Relaxed structures: In3AlNSb3

Shear strain was applied to In3AlNSb3 between [010] and [001]. The strain is the decrease of the right angle between them, in hundredths of a radian. Indices refer to the conventional cell of the ordered crystal (Amm2). Only the atoms relaxed in the strained cells.

In3AlNSb3 (Amm2), relaxed in r2SCAN+D3(BJ) (our DFT code):
{"group": "Amm2", "cell": {"a": 4.205, "b": 8.603, "c": 12.222}, "sites": [["Al", "2b", 0.5, 0, 0.9944], ["In", "2b", 0.5, 0, 0.5375], ["In", "4d", 0, 0.2112, 0.7306], ["N", "2a", 0, 0, 0.6277], ["Sb", "2a", 0, 0, 0.1203], ["Sb", "4e", 0.5, 0.2494, 0.3795]]}

In3AlNSb3 (Amm2), relaxed in HISS (our DFT code):
{"group": "Amm2", "cell": {"a": 4.216, "b": 8.579, "c": 12.113}, "sites": [["Al", "2b", 0.5, 0, 0.998], ["In", "2b", 0.5, 0, 0.5329], ["In", "4d", 0, 0.2103, 0.7309], ["N", "2a", 0, 0, 0.6273], ["Sb", "2a", 0, 0, 0.1222], ["Sb", "4e", 0.5, 0.2466, 0.8789]]}

In3AlNSb3 (Amm2), relaxed in LDA (CP2K):
{"group": "Amm2", "cell": {"a": 4.157, "b": 8.534, "c": 12.165}, "sites": [["Al", "2b", 0.5, 0, 0.9936], ["In", "2b", 0.5, 0, 0.5381], ["In", "4d", 0, 0.2118, 0.7306], ["N", "2a", 0, 0, 0.6275], ["Sb", "2a", 0, 0, 0.12], ["Sb", "4e", 0.5, 0.2487, 0.3798]]}

In3AlNSb3 (Amm2), +1.5% shear strain between [010] and [001], relaxed in r2SCAN (our DFT code):
{"group": "Pm", "cell": {"a": 7.455, "b": 4.232, "c": 7.561, "beta": 109.72}, "sites": [["Al", "1b", 0.9942, 0.5, 0.0041], ["In", "1a", 0.5219, 0, 0.0614], ["In", "1a", 0.9441, 0, 0.4818], ["In", "1b", 0.5371, 0.5, 0.4633], ["N", "1a", 0.6285, 0, 0.3729], ["Sb", "1a", 0.12, 0, 0.8793], ["Sb", "1b", 0.1276, 0.5, 0.3672], ["Sb", "1b", 0.6266, 0.5, 0.8699]]}

In3AlNSb3 (Amm2), +1.5% shear strain between [010] and [001], relaxed in PBEsol (our DFT code):
{"group": "Pm", "cell": {"a": 7.454, "b": 4.173, "c": 7.56, "beta": 110.11}, "sites": [["Al", "1b", 0.9914, 0.5, 0.0057], ["In", "1a", 0.5217, 0, 0.0624], ["In", "1a", 0.944, 0, 0.4832], ["In", "1b", 0.5395, 0.5, 0.4607], ["N", "1a", 0.6289, 0, 0.3732], ["Sb", "1a", 0.1205, 0, 0.8796], ["Sb", "1b", 0.1309, 0.5, 0.3693], ["Sb", "1b", 0.6231, 0.5, 0.866]]}

In3AlNSb3 (Amm2), +1.5% shear strain between [010] and [001], relaxed in r2SCAN+D3(BJ) (our DFT code):
{"group": "Pm", "cell": {"a": 7.42, "b": 4.206, "c": 7.526, "beta": 109.73}, "sites": [["Al", "1b", 0.9933, 0.5, 0.0046], ["In", "1a", 0.5216, 0, 0.0611], ["In", "1a", 0.9447, 0, 0.4827], ["In", "1b", 0.5377, 0.5, 0.4625], ["N", "1a", 0.6285, 0, 0.3731], ["Sb", "1a", 0.12, 0, 0.8797], ["Sb", "1b", 0.1288, 0.5, 0.3679], ["Sb", "1b", 0.6254, 0.5, 0.8683]]}

In3AlNSb3 (Amm2), +1.5% shear strain between [010] and [001], relaxed in HSE06 (our DFT code):
{"group": "Pm", "cell": {"a": 7.426, "b": 4.236, "c": 7.531, "beta": 109.53}, "sites": [["Al", "1b", 0.9962, 0.5, 0.0019], ["In", "1a", 0.5223, 0, 0.0616], ["In", "1a", 0.9438, 0, 0.4807], ["In", "1b", 0.5345, 0.5, 0.4662], ["N", "1a", 0.6279, 0, 0.3735], ["Sb", "1a", 0.1213, 0, 0.8781], ["Sb", "1b", 0.1252, 0.5, 0.3652], ["Sb", "1b", 0.6289, 0.5, 0.8727]]}

In3AlNSb3 (Amm2), +1.5% shear strain between [010] and [001], relaxed in LDA (CP2K):
{"group": "Pm", "cell": {"a": 7.379, "b": 4.157, "c": 7.484, "beta": 109.92}, "sites": [["Al", "1b", 0.9923, 0.5, 0.0053], ["In", "1a", 0.521, 0, 0.0606], ["In", "1a", 0.9455, 0, 0.4834], ["In", "1b", 0.5384, 0.5, 0.4619], ["N", "1a", 0.6285, 0, 0.3734], ["Sb", "1a", 0.1198, 0, 0.88], ["Sb", "1b", 0.1297, 0.5, 0.3682], ["Sb", "1b", 0.6248, 0.5, 0.8674]]}

In3AlNSb3 (Amm2), +3% shear strain between [010] and [001], relaxed in r2SCAN (our DFT code):
{"group": "Pm", "cell": {"a": 7.402, "b": 4.232, "c": 7.614, "beta": 109.72}, "sites": [["Al", "1b", 0.9932, 0.5, 0.0034], ["In", "1a", 0.524, 0, 0.064], ["In", "1a", 0.9469, 0, 0.4836], ["In", "1b", 0.5375, 0.5, 0.463], ["N", "1a", 0.6292, 0, 0.3735], ["Sb", "1a", 0.1197, 0, 0.8793], ["Sb", "1b", 0.1263, 0.5, 0.3647], ["Sb", "1b", 0.6232, 0.5, 0.8685]]}

In3AlNSb3 (Amm2), +3% shear strain between [010] and [001], relaxed in PBEsol (our DFT code):
{"group": "Pm", "cell": {"a": 7.402, "b": 4.173, "c": 7.613, "beta": 110.11}, "sites": [["Al", "1b", 0.9894, 0.5, 0.0046], ["In", "1a", 0.5243, 0, 0.0654], ["In", "1a", 0.9475, 0, 0.4855], ["In", "1b", 0.5402, 0.5, 0.4602], ["N", "1a", 0.6302, 0, 0.3741], ["Sb", "1a", 0.1203, 0, 0.88], ["Sb", "1b", 0.1297, 0.5, 0.3662], ["Sb", "1b", 0.6185, 0.5, 0.8641]]}

In3AlNSb3 (Amm2), +3% shear strain between [010] and [001], relaxed in r2SCAN+D3(BJ) (our DFT code):
{"group": "Pm", "cell": {"a": 7.368, "b": 4.206, "c": 7.579, "beta": 109.73}, "sites": [["Al", "1b", 0.992, 0.5, 0.0037], ["In", "1a", 0.5238, 0, 0.0639], ["In", "1a", 0.9478, 0, 0.4845], ["In", "1b", 0.5382, 0.5, 0.4625], ["N", "1a", 0.6295, 0, 0.3739], ["Sb", "1a", 0.1197, 0, 0.8796], ["Sb", "1b", 0.1275, 0.5, 0.3651], ["Sb", "1b", 0.6215, 0.5, 0.8669]]}

In3AlNSb3 (Amm2), +3% shear strain between [010] and [001], relaxed in HSE06 (our DFT code):
{"group": "Pm", "cell": {"a": 7.373, "b": 4.236, "c": 7.584, "beta": 109.54}, "sites": [["Al", "1b", 0.9952, 0.5, 0.0014], ["In", "1a", 0.5243, 0, 0.064], ["In", "1a", 0.9465, 0, 0.4827], ["In", "1b", 0.5348, 0.5, 0.4657], ["N", "1a", 0.6285, 0, 0.3739], ["Sb", "1a", 0.1211, 0, 0.8783], ["Sb", "1b", 0.124, 0.5, 0.363], ["Sb", "1b", 0.6256, 0.5, 0.871]]}

In3AlNSb3 (Amm2), +3% shear strain between [010] and [001], relaxed in LDA (CP2K):
{"group": "Pm", "cell": {"a": 7.326, "b": 4.157, "c": 7.536, "beta": 109.93}, "sites": [["Al", "1b", 0.9908, 0.5, 0.0043], ["In", "1a", 0.5234, 0, 0.0634], ["In", "1a", 0.9486, 0, 0.4853], ["In", "1b", 0.5389, 0.5, 0.4616], ["N", "1a", 0.6295, 0, 0.3741], ["Sb", "1a", 0.1195, 0, 0.8801], ["Sb", "1b", 0.1285, 0.5, 0.3653], ["Sb", "1b", 0.6208, 0.5, 0.8658]]}

In3AlNSb3 (Amm2), +4.5% shear strain between [010] and [001], relaxed in r2SCAN (our DFT code):
{"group": "Pm", "cell": {"a": 7.349, "b": 4.232, "c": 7.667, "beta": 109.73}, "sites": [["Al", "1b", 0.9921, 0.5, 0.0028], ["In", "1a", 0.5262, 0, 0.0665], ["In", "1a", 0.9497, 0, 0.4853], ["In", "1b", 0.538, 0.5, 0.4627], ["N", "1a", 0.63, 0, 0.374], ["Sb", "1a", 0.1193, 0, 0.8793], ["Sb", "1b", 0.1251, 0.5, 0.3622], ["Sb", "1b", 0.6195, 0.5, 0.8671]]}

In3AlNSb3 (Amm2), +4.5% shear strain between [010] and [001], relaxed in PBEsol (our DFT code):
{"group": "Pm", "cell": {"a": 7.349, "b": 4.173, "c": 7.666, "beta": 110.12}, "sites": [["Al", "1b", 0.9875, 0.5, 0.0036], ["In", "1a", 0.527, 0, 0.0683], ["In", "1a", 0.9508, 0, 0.4876], ["In", "1b", 0.5409, 0.5, 0.4596], ["N", "1a", 0.6314, 0, 0.3748], ["Sb", "1a", 0.1201, 0, 0.8803], ["Sb", "1b", 0.1286, 0.5, 0.3635], ["Sb", "1b", 0.6138, 0.5, 0.8623]]}

In3AlNSb3 (Amm2), +4.5% shear strain between [010] and [001], relaxed in r2SCAN+D3(BJ) (our DFT code):
{"group": "Pm", "cell": {"a": 7.315, "b": 4.206, "c": 7.632, "beta": 109.74}, "sites": [["Al", "1b", 0.9906, 0.5, 0.0029], ["In", "1a", 0.526, 0, 0.0665], ["In", "1a", 0.9508, 0, 0.4863], ["In", "1b", 0.5389, 0.5, 0.4623], ["N", "1a", 0.6304, 0, 0.3744], ["Sb", "1a", 0.1193, 0, 0.8797], ["Sb", "1b", 0.1263, 0.5, 0.3625], ["Sb", "1b", 0.6176, 0.5, 0.8653]]}

In3AlNSb3 (Amm2), +4.5% shear strain between [010] and [001], relaxed in HSE06 (our DFT code):
{"group": "Pm", "cell": {"a": 7.32, "b": 4.236, "c": 7.637, "beta": 109.55}, "sites": [["Al", "1b", 0.9939, 0.5, 0.0011], ["In", "1a", 0.5265, 0, 0.0664], ["In", "1a", 0.9494, 0, 0.4846], ["In", "1b", 0.5356, 0.5, 0.4648], ["N", "1a", 0.6295, 0, 0.3743], ["Sb", "1a", 0.1205, 0, 0.8786], ["Sb", "1b", 0.1231, 0.5, 0.361], ["Sb", "1b", 0.6216, 0.5, 0.8692]]}

In3AlNSb3 (Amm2), +4.5% shear strain between [010] and [001], relaxed in HISS (our DFT code):
{"group": "Pm", "cell": {"a": 7.264, "b": 4.217, "c": 7.579, "beta": 109.37}, "sites": [["Al", "1b", 0.9954, 0.5, 0.9999], ["In", "1a", 0.5256, 0, 0.0661], ["In", "1a", 0.9491, 0, 0.4837], ["In", "1b", 0.5344, 0.5, 0.4674], ["N", "1a", 0.6292, 0, 0.3744], ["Sb", "1a", 0.1209, 0, 0.8771], ["Sb", "1b", 0.1224, 0.5, 0.3602], ["Sb", "1b", 0.623, 0.5, 0.8712]]}

In3AlNSb3 (Amm2), +4.5% shear strain between [010] and [001], relaxed in LDA (CP2K):
{"group": "Pm", "cell": {"a": 7.274, "b": 4.157, "c": 7.589, "beta": 109.94}, "sites": [["Al", "1b", 0.9891, 0.5, 0.0035], ["In", "1a", 0.5257, 0, 0.0662], ["In", "1a", 0.9518, 0, 0.4872], ["In", "1b", 0.5397, 0.5, 0.4613], ["N", "1a", 0.6306, 0, 0.3748], ["Sb", "1a", 0.1191, 0, 0.8802], ["Sb", "1b", 0.1275, 0.5, 0.3628], ["Sb", "1b", 0.6164, 0.5, 0.8641]]}
